Relaxed structures: In2Ga14AsP15

A second As atom was put on P sites at different distances from the first, in As-doped InGa7P8. All runs used one cell of 32 atoms, in which the atoms and the lattice relaxed.

In2Ga14AsP15 (Pm), relaxed in HSE06:
{"group": "Pm", "cell": {"a": 7.831, "b": 7.831, "c": 11.058, "beta": 90.0}, "sites": [["As", "1b", 0.7498, 0.5, 0.625], ["Ga", "1a", 0.0005, 0, 0.7499], ["Ga", "1a", 0.001, 0, 0.249], ["Ga", "1a", 0.4991, 0, 0.249], ["Ga", "1b", 0.0053, 0.5, 0.7532], ["Ga", "1b", 0.4945, 0.5, 0.7534], ["Ga", "1b", 0.4999, 0.5, 0.2497], ["Ga", "2c", 0.25, 0.2496, 0.5], ["Ga", "2c", 0.25, 0.2492, 0.001], ["Ga", "2c", 0.7499, 0.2501, 0.0002], ["Ga", "2c", 0.75, 0.2446, 0.4967], ["In", "1a", 0.5, 0, 0.7499], ["In", "1b", 0.9998, 0.5, 0.25], ["P", "1a", 0.2402, 0, 0.62], ["P", "1a", 0.25, 0, 0.125], ["P", "1a", 0.75, 0, 0.1249], ["P", "1a", 0.7601, 0, 0.62], ["P", "1b", 0.25, 0.5, 0.6251], ["P", "1b", 0.2598, 0.5, 0.1201], ["P", "1b", 0.74, 0.5, 0.12], ["P", "2c", 0.0009, 0.2491, 0.8761], ["P", "2c", 0.001, 0.2391, 0.3789], ["P", "2c", 0.499, 0.2492, 0.3739], ["P", "2c", 0.4991, 0.2589, 0.8811]]}

In2Ga14AsP15 (Pm), relaxed in PBEsol:
{"group": "Pm", "cell": {"a": 7.796, "b": 7.797, "c": 11.0, "beta": 90.0}, "sites": [["As", "1b", 0.7498, 0.5, 0.625], ["Ga", "1a", 0.0005, 0, 0.75], ["Ga", "1a", 0.001, 0, 0.2489], ["Ga", "1a", 0.4991, 0, 0.249], ["Ga", "1b", 0.0054, 0.5, 0.7533], ["Ga", "1b", 0.4943, 0.5, 0.7534], ["Ga", "1b", 0.4999, 0.5, 0.2498], ["Ga", "2c", 0.2499, 0.249, 0.001], ["Ga", "2c", 0.2501, 0.2498, 0.5], ["Ga", "2c", 0.7499, 0.2446, 0.4966], ["Ga", "2c", 0.7501, 0.2499, 0.0002], ["In", "1a", 0.5001, 0, 0.7499], ["In", "1b", 0.9998, 0.5, 0.25], ["P", "1a", 0.2398, 0, 0.6198], ["P", "1a", 0.25, 0, 0.125], ["P", "1a", 0.7501, 0, 0.125], ["P", "1a", 0.7605, 0, 0.6199], ["P", "1b", 0.25, 0.5, 0.625], ["P", "1b", 0.2601, 0.5, 0.1198], ["P", "1b", 0.7396, 0.5, 0.1198], ["P", "2c", 0.0009, 0.249, 0.8761], ["P", "2c", 0.0011, 0.2387, 0.3791], ["P", "2c", 0.499, 0.2492, 0.3739], ["P", "2c", 0.4991, 0.2591, 0.8814]]}

In2Ga14AsP15 (Pm), relaxed in r2SCAN:
{"group": "Pm", "cell": {"a": 7.816, "b": 7.816, "c": 11.035, "beta": 90.0}, "sites": [["As", "1b", 0.7498, 0.5, 0.625], ["Ga", "1a", 0.0005, 0, 0.7499], ["Ga", "1a", 0.001, 0, 0.2491], ["Ga", "1a", 0.4991, 0, 0.249], ["Ga", "1b", 0.0052, 0.5, 0.7532], ["Ga", "1b", 0.4945, 0.5, 0.7534], ["Ga", "1b", 0.4999, 0.5, 0.2496], ["Ga", "2c", 0.2499, 0.2496, 0.5], ["Ga", "2c", 0.25, 0.2492, 0.001], ["Ga", "2c", 0.7499, 0.2501, 0.0002], ["Ga", "2c", 0.7501, 0.2446, 0.4967], ["In", "1a", 0.5001, 0, 0.7499], ["In", "1b", 0.9998, 0.5, 0.25], ["P", "1a", 0.2398, 0, 0.6198], ["P", "1a", 0.25, 0, 0.125], ["P", "1a", 0.7501, 0, 0.125], ["P", "1a", 0.7605, 0, 0.6198], ["P", "1b", 0.25, 0.5, 0.6251], ["P", "1b", 0.2602, 0.5, 0.1198], ["P", "1b", 0.7396, 0.5, 0.1198], ["P", "2c", 0.0009, 0.2491, 0.8761], ["P", "2c", 0.001, 0.2387, 0.3791], ["P", "2c", 0.4991, 0.2492, 0.3739], ["P", "2c", 0.4991, 0.2593, 0.8813]]}

InGa7AsP7 (Pmm2), close pair, relaxed in HSE06:
{"group": "Pmm2", "cell": {"a": 7.849, "b": 7.85, "c": 11.085}, "sites": [["As", "2f", 0.2501, 0.5, 0.375], ["Ga", "1a", 0, 0, 0.2501], ["Ga", "1a", 0, 0, 0.752], ["Ga", "1b", 0, 0.5, 0.2434], ["Ga", "1c", 0.5, 0, 0.7519], ["Ga", "1d", 0.5, 0.5, 0.2432], ["Ga", "1d", 0.5, 0.5, 0.7506], ["Ga", "4i", 0.25, 0.2443, 0.5033], ["Ga", "4i", 0.25, 0.2492, 0.9988], ["In", "1b", 0, 0.5, 0.75], ["In", "1c", 0.5, 0, 0.2502], ["P", "2e", 0.2401, 0, 0.38], ["P", "2e", 0.25, 0, 0.8751], ["P", "2f", 0.2598, 0.5, 0.8799], ["P", "2g", 0, 0.2382, 0.6223], ["P", "2g", 0, 0.2481, 0.1228], ["P", "2h", 0.5, 0.2483, 0.6272], ["P", "2h", 0.5, 0.2576, 0.1178]]}

InGa7AsP7 (Pmm2), close pair, relaxed in PBEsol:
{"group": "Pmm2", "cell": {"a": 7.815, "b": 7.816, "c": 11.027}, "sites": [["As", "2f", 0.2501, 0.5, 0.3751], ["Ga", "1a", 0, 0, 0.25], ["Ga", "1a", 0, 0, 0.7522], ["Ga", "1b", 0, 0.5, 0.2432], ["Ga", "1c", 0.5, 0, 0.752], ["Ga", "1d", 0.5, 0.5, 0.243], ["Ga", "1d", 0.5, 0.5, 0.7505], ["Ga", "4i", 0.2499, 0.249, 0.9988], ["Ga", "4i", 0.2501, 0.2442, 0.5034], ["In", "1b", 0, 0.5, 0.75], ["In", "1c", 0.5, 0, 0.2502], ["P", "2e", 0.2397, 0, 0.3801], ["P", "2e", 0.25, 0, 0.875], ["P", "2f", 0.2601, 0.5, 0.8801], ["P", "2g", 0, 0.2378, 0.6221], ["P", "2g", 0, 0.248, 0.1228], ["P", "2h", 0.5, 0.2482, 0.6273], ["P", "2h", 0.5, 0.2579, 0.1175]]}

InGa7AsP7 (Pmm2), close pair, relaxed in r2SCAN:
{"group": "Pmm2", "cell": {"a": 7.834, "b": 7.835, "c": 11.062}, "sites": [["As", "2f", 0.2501, 0.5, 0.375], ["Ga", "1a", 0, 0, 0.2501], ["Ga", "1a", 0, 0, 0.7519], ["Ga", "1b", 0, 0.5, 0.2435], ["Ga", "1c", 0.5, 0, 0.7519], ["Ga", "1d", 0.5, 0.5, 0.2432], ["Ga", "1d", 0.5, 0.5, 0.7506], ["Ga", "4i", 0.2499, 0.2443, 0.5033], ["Ga", "4i", 0.2501, 0.2492, 0.9988], ["In", "1b", 0, 0.5, 0.75], ["In", "1c", 0.5, 0, 0.2502], ["P", "2e", 0.2397, 0, 0.3802], ["P", "2e", 0.2499, 0, 0.8751], ["P", "2f", 0.2602, 0.5, 0.8801], ["P", "2g", 0, 0.2378, 0.622], ["P", "2g", 0, 0.2482, 0.1229], ["P", "2h", 0.5, 0.2483, 0.6272], ["P", "2h", 0.5, 0.2581, 0.1176]]}

InGa7AsP7 (Pm), middle pair, relaxed in HSE06:
{"group": "Pm", "cell": {"a": 7.848, "b": 7.851, "c": 11.084, "beta": 90.03}, "sites": [["As", "1b", 0.7403, 0.5, 0.1201], ["As", "1b", 0.7497, 0.5, 0.6249], ["Ga", "1a", 0.0012, 0, 0.249], ["Ga", "1a", 0.0014, 0, 0.749], ["Ga", "1a", 0.4987, 0, 0.249], ["Ga", "1b", 0.0052, 0.5, 0.753], ["Ga", "1b", 0.4946, 0.5, 0.7533], ["Ga", "1b", 0.4946, 0.5, 0.2531], ["Ga", "2c", 0.2497, 0.2487, 0.5009], ["Ga", "2c", 0.2502, 0.249, 0.001], ["Ga", "2c", 0.7499, 0.2446, 0.4968], ["Ga", "2c", 0.7505, 0.2446, 0.997], ["In", "1a", 0.4994, 0, 0.749], ["In", "1b", 0.0051, 0.5, 0.2533], ["P", "1a", 0.2401, 0, 0.6201], ["P", "1a", 0.2499, 0, 0.1249], ["P", "1a", 0.75, 0, 0.1249], ["P", "1a", 0.7601, 0, 0.62], ["P", "1b", 0.2499, 0.5, 0.6251], ["P", "1b", 0.2598, 0.5, 0.1199], ["P", "2c", 0.0015, 0.238, 0.3799], ["P", "2c", 0.002, 0.2482, 0.8749], ["P", "2c", 0.4979, 0.2482, 0.375], ["P", "2c", 0.4984, 0.258, 0.8801]]}

InGa7AsP7 (Pm), middle pair, relaxed in PBEsol:
{"group": "Pm", "cell": {"a": 7.814, "b": 7.818, "c": 11.026, "beta": 90.03}, "sites": [["As", "1b", 0.74, 0.5, 0.1199], ["As", "1b", 0.7497, 0.5, 0.6249], ["Ga", "1a", 0.0012, 0, 0.2489], ["Ga", "1a", 0.0015, 0, 0.7491], ["Ga", "1a", 0.4986, 0, 0.2489], ["Ga", "1b", 0.0054, 0.5, 0.7531], ["Ga", "1b", 0.4944, 0.5, 0.7533], ["Ga", "1b", 0.4944, 0.5, 0.2533], ["Ga", "2c", 0.2498, 0.2489, 0.501], ["Ga", "2c", 0.2501, 0.2488, 0.001], ["Ga", "2c", 0.7497, 0.2445, 0.4967], ["Ga", "2c", 0.7507, 0.2443, 0.9969], ["In", "1a", 0.4995, 0, 0.749], ["In", "1b", 0.0053, 0.5, 0.2534], ["P", "1a", 0.2398, 0, 0.6199], ["P", "1a", 0.2498, 0, 0.1249], ["P", "1a", 0.75, 0, 0.125], ["P", "1a", 0.7605, 0, 0.6199], ["P", "1b", 0.2499, 0.5, 0.625], ["P", "1b", 0.2602, 0.5, 0.1196], ["P", "2c", 0.0015, 0.2376, 0.38], ["P", "2c", 0.0021, 0.2481, 0.8749], ["P", "2c", 0.4978, 0.2481, 0.375], ["P", "2c", 0.4984, 0.2583, 0.8804]]}

InGa7AsP7 (Pm), middle pair, relaxed in r2SCAN:
{"group": "Pm", "cell": {"a": 7.833, "b": 7.836, "c": 11.06, "beta": 90.03}, "sites": [["As", "1b", 0.7401, 0.5, 0.12], ["As", "1b", 0.7497, 0.5, 0.6249], ["Ga", "1a", 0.0012, 0, 0.2491], ["Ga", "1a", 0.0014, 0, 0.749], ["Ga", "1a", 0.4986, 0, 0.249], ["Ga", "1b", 0.0052, 0.5, 0.753], ["Ga", "1b", 0.4946, 0.5, 0.7533], ["Ga", "1b", 0.4947, 0.5, 0.253], ["Ga", "2c", 0.2496, 0.2487, 0.5009], ["Ga", "2c", 0.2502, 0.249, 0.001], ["Ga", "2c", 0.7499, 0.2446, 0.4969], ["Ga", "2c", 0.7504, 0.2447, 0.9971], ["In", "1a", 0.4995, 0, 0.749], ["In", "1b", 0.0051, 0.5, 0.2533], ["P", "1a", 0.2398, 0, 0.6199], ["P", "1a", 0.2498, 0, 0.1249], ["P", "1a", 0.75, 0, 0.1249], ["P", "1a", 0.7605, 0, 0.6198], ["P", "1b", 0.2499, 0.5, 0.6251], ["P", "1b", 0.2602, 0.5, 0.1196], ["P", "2c", 0.0014, 0.2376, 0.3801], ["P", "2c", 0.0019, 0.2482, 0.8749], ["P", "2c", 0.4979, 0.2482, 0.375], ["P", "2c", 0.4984, 0.2585, 0.8804]]}

InGa7AsP7 (Pm), far pair, relaxed in HSE06:
{"group": "Pm", "cell": {"a": 7.848, "b": 7.851, "c": 11.084, "beta": 90.02}, "sites": [["As", "1b", 0.2595, 0.5, 0.8799], ["As", "1b", 0.7499, 0.5, 0.375], ["Ga", "1a", 0.0008, 0, 0.751], ["Ga", "1a", 0.4996, 0, 0.751], ["Ga", "1a", 0.9996, 0, 0.251], ["Ga", "1b", 0.0053, 0.5, 0.247], ["Ga", "1b", 0.4945, 0.5, 0.2467], ["Ga", "1b", 0.5051, 0.5, 0.7469], ["Ga", "2c", 0.2495, 0.2437, 0.0021], ["Ga", "2c", 0.2501, 0.2495, 0.4998], ["Ga", "2c", 0.7497, 0.2498, 0.9998], ["Ga", "2c", 0.7503, 0.2437, 0.5024], ["In", "1a", 0.5006, 0, 0.251], ["In", "1b", 0.9946, 0.5, 0.7467], ["P", "1a", 0.2402, 0, 0.38], ["P", "1a", 0.25, 0, 0.875], ["P", "1a", 0.7502, 0, 0.8751], ["P", "1a", 0.7602, 0, 0.3799], ["P", "1b", 0.2501, 0.5, 0.375], ["P", "1b", 0.74, 0.5, 0.8802], ["P", "2c", 0.0006, 0.238, 0.6202], ["P", "2c", 0.4998, 0.258, 0.1199], ["P", "2c", 0.5002, 0.2482, 0.625], ["P", "2c", 0.9998, 0.2482, 0.1251]]}

InGa7AsP7 (Pm), far pair, relaxed in PBEsol:
{"group": "Pm", "cell": {"a": 7.814, "b": 7.818, "c": 11.026, "beta": 90.03}, "sites": [["As", "1b", 0.2598, 0.5, 0.8801], ["As", "1b", 0.7499, 0.5, 0.375], ["Ga", "1a", 0.0008, 0, 0.7511], ["Ga", "1a", 0.4995, 0, 0.7511], ["Ga", "1a", 0.9996, 0, 0.2509], ["Ga", "1b", 0.0054, 0.5, 0.2469], ["Ga", "1b", 0.4943, 0.5, 0.2467], ["Ga", "1b", 0.5053, 0.5, 0.7467], ["Ga", "2c", 0.2493, 0.2433, 0.0022], ["Ga", "2c", 0.2503, 0.2497, 0.4998], ["Ga", "2c", 0.7499, 0.2497, 0.9998], ["Ga", "2c", 0.7502, 0.2437, 0.5025], ["In", "1a", 0.5006, 0, 0.251], ["In", "1b", 0.9944, 0.5, 0.7466], ["P", "1a", 0.2399, 0, 0.3802], ["P", "1a", 0.25, 0, 0.8749], ["P", "1a", 0.7502, 0, 0.8751], ["P", "1a", 0.7605, 0, 0.38], ["P", "1b", 0.2501, 0.5, 0.375], ["P", "1b", 0.7396, 0.5, 0.8805], ["P", "2c", 0.0007, 0.2376, 0.62], ["P", "2c", 0.4998, 0.2583, 0.1196], ["P", "2c", 0.5002, 0.2481, 0.6251], ["P", "2c", 0.9998, 0.2481, 0.1251]]}

InGa7AsP7 (Pm), far pair, relaxed in r2SCAN:
{"group": "Pm", "cell": {"a": 7.833, "b": 7.836, "c": 11.06, "beta": 90.03}, "sites": [["As", "1b", 0.2597, 0.5, 0.88], ["As", "1b", 0.7499, 0.5, 0.375], ["Ga", "1a", 0.0008, 0, 0.7509], ["Ga", "1a", 0.4995, 0, 0.751], ["Ga", "1a", 0.9996, 0, 0.2511], ["Ga", "1b", 0.0052, 0.5, 0.247], ["Ga", "1b", 0.4945, 0.5, 0.2467], ["Ga", "1b", 0.505, 0.5, 0.747], ["Ga", "2c", 0.2495, 0.2438, 0.0021], ["Ga", "2c", 0.2501, 0.2495, 0.4998], ["Ga", "2c", 0.7497, 0.2499, 0.9999], ["Ga", "2c", 0.7504, 0.2437, 0.5024], ["In", "1a", 0.5006, 0, 0.251], ["In", "1b", 0.9946, 0.5, 0.7467], ["P", "1a", 0.2398, 0, 0.3802], ["P", "1a", 0.25, 0, 0.875], ["P", "1a", 0.7502, 0, 0.8751], ["P", "1a", 0.7606, 0, 0.3801], ["P", "1b", 0.2501, 0.5, 0.375], ["P", "1b", 0.7396, 0.5, 0.8804], ["P", "2c", 0.0006, 0.2376, 0.62], ["P", "2c", 0.4998, 0.2585, 0.1197], ["P", "2c", 0.5002, 0.2482, 0.625], ["P", "2c", 0.9998, 0.2482, 0.1251]]}
